Relaxed structures: BaPbZr2O6

In BaPbZr2O6, every Ba atom was replaced by Ca, Sr or Sn. Each began in the structure of BaPbZr2O6, and the atoms and the lattice relaxed within its symmetry.

BaPbZr2O6 (Pmm2), relaxed in LDA (VASP) (doubtful):
{"group": "Pmm2", "cell": {"a": 4.141, "b": 8.271, "c": 4.173}, "sites": [["Ba", "1b", 0, 0.5, 0.9492], ["O", "1c", 0.5, 0, 0.5218], ["O", "1d", 0.5, 0.5, 0.4709], ["O", "2g", 0, 0.2426, 0.4946], ["O", "2h", 0.5, 0.2608, 0.9678], ["Pb", "1a", 0, 0, 0.8564], ["Zr", "2h", 0.5, 0.2494, 0.4483]]}

SrPbZr2O6 (Pmm2), held on the lattice of BaPbZr2O6, relaxed in LDA (VASP) (doubtful):
{"group": "Pmm2", "cell": {"a": 4.141, "b": 8.271, "c": 4.172}, "sites": [["O", "1c", 0.5, 0, 0.5245], ["O", "1d", 0.5, 0.5, 0.488], ["O", "2g", 0, 0.2468, 0.5079], ["O", "2h", 0.5, 0.2719, 0.9708], ["Pb", "1a", 0, 0, 0.8498], ["Sr", "1b", 0, 0.5, 0.9068], ["Zr", "2h", 0.5, 0.2532, 0.4465]]}
